Relaxed structures: Ga4As3Bi

In Ga4As3Bi, every Ga atom was replaced by Al, In or Tl. Each began in the structure of Ga4As3Bi, and the atoms and the lattice relaxed within its symmetry.

Al4As3Bi (P-43m), relaxed in r2SCAN (VASP):
{"group": "P-43m", "cell": {"a": 5.842}, "sites": [["Al", "4e", 0.2617, 0.2617, 0.2617], ["As", "3c", 0, 0.5, 0.5], ["Bi", "1a", 0, 0, 0]]}

Al4As3Bi (P-43m), relaxed in PBEsol (VASP):
{"group": "P-43m", "cell": {"a": 5.843}, "sites": [["Al", "4e", 0.2619, 0.2619, 0.2619], ["As", "3c", 0, 0.5, 0.5], ["Bi", "1a", 0, 0, 0]]}

Al4As3Bi (P-43m), relaxed in LDA (GPAW):
{"group": "P-43m", "cell": {"a": 5.795}, "sites": [["Al", "4e", 0.2618, 0.2618, 0.2618], ["As", "3c", 0, 0.5, 0.5], ["Bi", "1a", 0, 0, 0]]}

In4As3Bi (P-43m), relaxed in r2SCAN (VASP):
{"group": "P-43m", "cell": {"a": 6.272}, "sites": [["As", "3c", 0, 0.5, 0.5], ["Bi", "1a", 0, 0, 0], ["In", "4e", 0.261, 0.261, 0.261]]}

In4As3Bi (P-43m), relaxed in PBEsol (VASP):
{"group": "P-43m", "cell": {"a": 6.249}, "sites": [["As", "3c", 0, 0.5, 0.5], ["Bi", "1a", 0, 0, 0], ["In", "4e", 0.2611, 0.2611, 0.2611]]}

In4As3Bi (P-43m), relaxed in LDA (GPAW):
{"group": "P-43m", "cell": {"a": 6.166}, "sites": [["As", "3c", 0, 0.5, 0.5], ["Bi", "1a", 0, 0, 0], ["In", "4e", 0.261, 0.261, 0.261]]}

Tl4As3Bi (P-43m), relaxed in PBEsol (VASP):
{"group": "P-43m", "cell": {"a": 6.397}, "sites": [["As", "3c", 0, 0.5, 0.5], ["Bi", "1a", 0, 0, 0], ["Tl", "4e", 0.2612, 0.2612, 0.2612]]}

Tl4As3Bi (P-43m), relaxed in LDA (GPAW):
{"group": "P-43m", "cell": {"a": 6.305}, "sites": [["As", "3c", 0, 0.5, 0.5], ["Bi", "1a", 0, 0, 0], ["Tl", "4e", 0.2612, 0.2612, 0.2612]]}

Al4As3Bi (P-43m), held on the lattice of Ga4As3Bi, relaxed in r2SCAN (VASP):
{"group": "P-43m", "cell": {"a": 5.839}, "sites": [["Al", "4e", 0.2618, 0.2618, 0.2618], ["As", "3c", 0, 0.5, 0.5], ["Bi", "1a", 0, 0, 0]]}

Al4As3Bi (P-43m), held on the lattice of Ga4As3Bi, relaxed in PBEsol (VASP):
{"group": "P-43m", "cell": {"a": 5.829}, "sites": [["Al", "4e", 0.2619, 0.2619, 0.2619], ["As", "3c", 0, 0.5, 0.5], ["Bi", "1a", 0, 0, 0]]}

Al4As3Bi (P-43m), held on the lattice of Ga4As3Bi, relaxed in LDA (GPAW):
{"group": "P-43m", "cell": {"a": 5.787}, "sites": [["Al", "4e", 0.2618, 0.2618, 0.2618], ["As", "3c", 0, 0.5, 0.5], ["Bi", "1a", 0, 0, 0]]}
